Relaxed structures: PtO2

Films of PtO2 with (001) faces were cut to different thicknesses. Each has the bulk's composition, and bare surfaces. The in-plane lattice was held at the bulk's, and all atoms relaxed.

The (001) surface of PtO2 (Pnnm), 4.7 Å film, relaxed in r2SCAN (VASP):
9
Lattice="4.5122 0 0 0 4.5467 0 0 0 16.1501" pbc="T T F"
O 3.639 0.93 6.474
Pt 2.256 2.273 6.496
O 0.873 3.617 6.474
Pt 0 0 8.075
O 1.44 1.354 8.075
O 3.072 3.193 8.075
O 3.639 0.93 9.676
Pt 2.256 2.273 9.654
O 0.873 3.617 9.676

The (001) surface of PtO2 (Pnnm), 4.7 Å film, relaxed in PBEsol (VASP):
9
Lattice="4.4617 0 0 0 4.5478 0 0 0 16.1501" pbc="T T F"
O 3.639 0.968 6.474
Pt 2.231 2.274 6.505
O 0.823 3.58 6.474
Pt 0 0 8.075
O 1.497 1.276 8.075
O 2.965 3.272 8.075
Pt 2.231 2.274 9.646
O 3.639 0.968 9.676
O 0.823 3.58 9.676

The (001) surface of PtO2 (Pnnm), 6.3 Å film, relaxed in r2SCAN (VASP):
12
Lattice="4.5122 0 0 0 4.5467 0 0 0 17.7252" pbc="T T F"
O 3.717 1.015 6.436
O 0.795 3.532 6.436
Pt 2.256 2.273 6.631
Pt 0 0 7.938
O 1.548 1.193 8.133
O 2.964 3.354 8.133
O 3.804 1.08 9.592
O 0.708 3.466 9.592
Pt 2.256 2.273 9.787
Pt 0 0 11.094
O 1.461 1.259 11.29
O 3.051 3.288 11.29

The (001) surface of PtO2 (Pnnm), 6.3 Å film, relaxed in PBEsol (VASP):
12
Lattice="4.4617 0 0 0 4.5478 0 0 0 17.7252" pbc="T T F"
O 3.653 1.004 6.438
O 0.808 3.544 6.438
Pt 2.231 2.274 6.596
Pt 0 0 7.953
O 1.513 1.22 8.142
O 2.949 3.328 8.142
O 3.744 1.054 9.583
O 0.718 3.494 9.583
Pt 2.231 2.274 9.772
Pt 0 0 11.129
O 1.422 1.27 11.288
O 3.039 3.278 11.288

The (001) surface of PtO2 (Pnnm), 7.9 Å film, relaxed in r2SCAN (VASP):
15
Lattice="4.5122 0 0 0 4.5467 0 0 0 19.3003" pbc="T T F"
O 3.708 0.995 6.455
O 0.804 3.552 6.455
Pt 2.256 2.273 6.571
Pt 0 0 8.004
O 1.559 1.191 8.11
O 2.954 3.355 8.11
O 3.824 1.034 9.65
Pt 2.256 2.273 9.65
O 0.688 3.513 9.65
O 1.559 1.191 11.19
O 2.954 3.355 11.19
Pt 0 0 11.296
Pt 2.256 2.273 12.729
O 3.708 0.995 12.845
O 0.804 3.552 12.845

The (001) surface of PtO2 (Pnnm), 7.9 Å film, relaxed in PBEsol (VASP):
15
Lattice="4.4617 0 0 0 4.5478 0 0 0 19.3003" pbc="T T F"
O 3.661 0.998 6.459
O 0.801 3.55 6.459
Pt 2.231 2.274 6.559
Pt 0 0 8.015
O 1.554 1.181 8.121
O 2.908 3.367 8.121
O 3.795 1.04 9.65
Pt 2.231 2.274 9.65
O 0.667 3.508 9.65
O 1.554 1.181 11.179
O 2.908 3.367 11.179
Pt 0 0 11.286
Pt 2.231 2.274 12.741
O 3.661 0.998 12.842
O 0.801 3.55 12.842
